Zr2Ta3Cr (R-3m)

Zr2Ta3Cr was derived from Zr2V3Cr (R-3m) by replacing V by Ta.

Method
VASP relaxed the cell in r2SCAN, with PBE PAW potentials (Cr, Zr_sv, Ta_pv), a 500 eV cutoff, Gaussian smearing of 0.1 eV. That geometry also served for LDA (VASP). A copy was also relaxed with PBEsol (Quantum ESPRESSO) and the machine-learned potential PET-OMat-S.

Computing times, on virtual CPUs of a shared Intel Xeon server
Method | k-points | One run
r2SCAN (VASP) | 8×8×8 | not given
r2SCAN (GPAW) | 8×8×8 | 3.1 min on 8 CPUs
PBEsol (Quantum ESPRESSO) | 8×8×8 | not given
LDA (VASP) | 8×8×8 | not given
OFR2 (VASP) | 8×8×8 | not given
PET-OMat-S | n/a | under 1 s on 1 CPU
One run is the wall time to compute the 6-atom cell from scratch, at fixed geometry with those k-points, plus any analysis of its bands, orbitals and charges, which differs between methods.

The properties listed below are for a state with no moment on Cr. The density of states is a broadened average over interpolated bands, and can be 20% or more from the value at the Fermi level itself.

Structure
The crystal is trigonal (R-3m). Its primitive cell in JSON:
{"lattice_angstrom": [[2.8329, 1.6356, 4.0812], [-2.8329, 1.6356, 4.0812], [0.0, -3.2712, 4.0812]], "species": ["Ta", "Ta", "Ta", "Cr", "Zr", "Zr"], "fractional": [[0.0, 0.0, 0.5], [0.5, 0.0, 0.0], [0.0, 0.5, 0.0], [0.0, 0.0, 0.0], [0.3749, 0.3749, 0.3749], [0.6251, 0.6251, 0.6251]]}

Properties
Method | Formation energy (eV/atom) | Volume per atom (Å³) | Bulk modulus (GPa) | Density of states at E_F (states/eV per atom)
r2SCAN | 0.084 | 18.91 | n/a | 1.39
PBEsol | 0.038 | 18.38 | n/a | 1.54
PET-OMat-S | 0.018 | 19.10 | 145 | n/a
LDA | n/a | n/a | n/a | 1.55

It has no band gap in r2SCAN, and the states at the Fermi level are mainly Ta d, Cr d and Zr d.

Stability
At 0 K, PET-OMat-S finds no imaginary vibration in a supercell of 48 atoms. In r2SCAN it is unstable against its elements.